Relaxed structures: LuF3

In LuF3, one Lu atom in 8 was replaced by Ca, Ba or Hf. All runs used one cell of 32 atoms, in which the atoms and the lattice relaxed.

LuF3 (Pm-3m), relaxed in r2SCAN:
{"group": "Pm-3m", "cell": {"a": 4.265}, "sites": [["F", "3d", 0, 0, 0.5], ["Lu", "1a", 0, 0, 0]]}

Ca substituting for Lu in LuF3 (Pm-3m), 1 in 8, spin-polarized, relaxed in r2SCAN:
{"group": "C2/m", "cell": {"a": 12.031, "b": 12.058, "c": 8.502, "beta": 90.02}, "sites": [["Ca", "2a", 0, 0, 0], ["F", "4i", 0.0004, 0.5, 0.2502], ["F", "4i", 0.0233, 0, 0.26], ["F", "8j", 0.1249, 0.3754, 0.9995], ["F", "8j", 0.1249, 0.1256, 0.5203], ["F", "8j", 0.125, 0.3752, 0.5004], ["F", "8j", 0.1294, 0.1303, 0.9758], ["F", "8j", 0.2393, 0.2399, 0.2505], ["Lu", "2b", 0, 0.5, 0], ["Lu", "2c", 0, 0, 0.5], ["Lu", "2d", 0, 0.5, 0.5], ["Lu", "4e", 0.25, 0.25, 0], ["Lu", "4f", 0.25, 0.25, 0.5]]}

Ca substituting for Lu in LuF3 (Pm-3m), 1 in 8, spin-polarized, relaxed in PBEsol:
{"group": "C2/m", "cell": {"a": 12.039, "b": 12.046, "c": 8.512, "beta": 90.0}, "sites": [["Ca", "2a", 0, 0, 0], ["F", "4i", 0.0003, 0.5, 0.2502], ["F", "4i", 0.0127, 0, 0.2592], ["F", "8j", 0.1247, 0.3754, 0.9996], ["F", "8j", 0.125, 0.3751, 0.5003], ["F", "8j", 0.1253, 0.1255, 0.5108], ["F", "8j", 0.1294, 0.1297, 0.9871], ["F", "8j", 0.2444, 0.2448, 0.2507], ["Lu", "2b", 0, 0.5, 0], ["Lu", "2c", 0, 0, 0.5], ["Lu", "2d", 0, 0.5, 0.5], ["Lu", "4e", 0.25, 0.25, 0], ["Lu", "4f", 0.25, 0.25, 0.5]]}

Ba substituting for Lu in LuF3 (Pm-3m), 1 in 8, spin-polarized, relaxed in r2SCAN:
32
Lattice="8.4468 -0.162 0.1624 -0.162 8.4468 -0.1631 0.1623 -0.1631 8.447" pbc="T T T"
Lu 4.121 4.147 0.013
Lu 4.224 -0.076 0.103
Lu 8.344 4.065 0.087
F 6.242 4.564 0.097
F 3.717 6.254 0.112
F 7.705 2.181 0.587
F 2.342 0.424 0.75
F 0.076 4.56 2.041
F 4.082 3.993 2.124
F 4.72 -0.072 2.205
F 7.853 7.576 2.337
F 0.074 2.029 3.721
F 2.028 8.188 3.741
F 4.284 6.177 4.123
F 6.318 3.946 4.16
Lu 4.206 4.064 4.237
Lu 4.295 -0.159 4.325
Lu 8.429 3.986 4.31
F 2.093 4.186 4.307
Lu 8.518 -0.236 4.383
F 4.136 1.952 4.36
F 6.402 -0.062 4.729
F 8.345 6.109 4.724
F 0.577 0.579 6.099
F 4.321 4.137 6.35
F 3.717 8.202 6.284
F 8.327 3.573 6.416
F 6.104 7.699 7.744
F 0.708 5.942 7.864
Ba 0.171 -0.154 8.441
F 4.704 1.878 8.366
F 2.162 3.56 8.369

Ba substituting for Lu in LuF3 (Pm-3m), 1 in 8, spin-polarized, relaxed in PBEsol:
32
Lattice="8.4788 -0.0972 0.0978 -0.0972 8.4788 -0.097 0.0978 -0.097 8.4787" pbc="T T T"
F 2.054 3.824 -0.009
Lu 4.178 4.198 0.009
F 6.303 4.568 0.029
Ba 8.458 -0.096 0.113
Lu 4.22 -0.042 0.056
Lu 8.418 4.145 0.06
F 3.811 6.312 0.054
F 7.836 2.237 0.528
F 2.311 0.423 0.636
F 4.191 4.138 2.128
F 0.034 4.556 2.087
F 4.645 -0.071 2.171
F 7.952 7.754 2.347
F 2.064 8.343 3.838
F 8.488 1.973 3.93
Lu 4.23 4.149 4.248
F 6.35 4.11 4.238
F 4.242 6.27 4.21
Lu 4.277 -0.09 4.296
F 4.218 2.029 4.285
Lu 8.469 4.097 4.3
F 2.109 4.186 4.261
Lu 8.517 -0.143 4.352
F 6.392 -0.047 4.662
F 8.45 6.221 4.675
F 0.502 0.531 6.164
F 3.901 -0.108 6.42
F 8.423 3.732 6.415
F 4.267 4.161 6.369
F 6.13 7.873 7.859
F 0.613 6.055 7.975
F 4.635 1.985 8.443

Hf substituting for Lu in LuF3 (Pm-3m), 1 in 8, spin-polarized, relaxed in r2SCAN:
{"group": "Pm-3m", "cell": {"a": 8.507}, "sites": [["F", "6e", 0, 0, 0.2445], ["F", "6f", 0.2498, 0.5, 0.5], ["F", "12h", 0, 0.2494, 0.5], ["Hf", "1a", 0, 0, 0], ["Lu", "1b", 0.5, 0.5, 0.5], ["Lu", "3c", 0, 0.5, 0.5], ["Lu", "3d", 0, 0, 0.5]]}

Hf substituting for Lu in LuF3 (Pm-3m), 1 in 8, spin-polarized, relaxed in PBEsol:
{"group": "Pm-3m", "cell": {"a": 8.491}, "sites": [["F", "6e", 0, 0, 0.2439], ["F", "6f", 0.2498, 0.5, 0.5], ["F", "12h", 0, 0.2494, 0.5], ["Hf", "1a", 0, 0, 0], ["Lu", "1b", 0.5, 0.5, 0.5], ["Lu", "3c", 0, 0.5, 0.5], ["Lu", "3d", 0, 0, 0.5]]}
